Computed properties of Ir2PdZn4 (I4/mmm)

The starting structure is a calculated one from the Alexandria database (agm005998419).

How was it computed?
r2SCAN: meta-GGA DFT, gave the structure
HSE06: hybrid DFT, relaxed for itself
PBEsol: plane-wave DFT, relaxed for itself

Computing times, on virtual CPUs of a shared AMD EPYC server
Method | k-points | One run
r2SCAN | 8×8×8 | 46 s on 1 CPU
PBEsol | 8×8×8 | 33 s on 1 CPU
r2SCAN+SOC | 8×8×8 | 87 s on 1 CPU
HSE06 | 7×7×7 | 39 s on 6 CPUs
One run is the wall time to compute the 7-atom cell from scratch, at fixed geometry with those k-points, plus any analysis of its bands, orbitals and charges, which differs between methods.

The resistivity is only the part that phonons cause in a perfect, ordered crystal, by the Boltzmann equation with harmonic phonons and no thermal expansion. In tests, half of 74 compounds measured 1.1 to 2 times r2SCAN's value, or 1.2 to 2.1 times PBEsol's, in part from their defects. A quarter measured more, carbides often several times as much, and a few about a third less than was computed. Spin-orbit coupling is left out, and can matter with Ir: in tests with Ta, W, Re, Ir and Pt, leaving it out put the resistivity 4 to 36% low. The mean over directions is the inverse of the mean conductivity, and is near a polycrystal's value. HSE06 tends to make a metal's bands too wide and its moments too large, so a GGA is often nearer to measurement. The density of states is a broadened average over interpolated bands, and can be 20% or more from the value at the Fermi level itself.

Where are the atoms?
{"space_group": "I4/mmm (No. 139)", "abc_angstrom": [5.955, 5.955, 5.923], "angles": [90, 90, 90], "sites": [["Zn", "8f", 0.25, 0.25, 0.25], ["Pd", "2a", 0, 0, 0], ["Ir", "4c", 0, 0.5, 0]]}

What does the calculation predict?
Volume per atom (Å³): r2SCAN gives 15.00, HSE06 gives 15.19, PBEsol gives 14.83
Resistivity from phonons at 300 K (mean over directions), in μΩ cm: r2SCAN gives 6.77, PBEsol gives 7.22
Bulk modulus (GPa): HSE06 gives 162, PBEsol gives 175
Density of states at E_F (states/eV per atom): r2SCAN gives 0.19, HSE06 gives 0.12, PBEsol gives 0.22

It has no band gap in r2SCAN. It has none in HSE06 either.

What is known of its stability?
At 0 K, r2SCAN finds no imaginary vibration in a supercell of 56 atoms.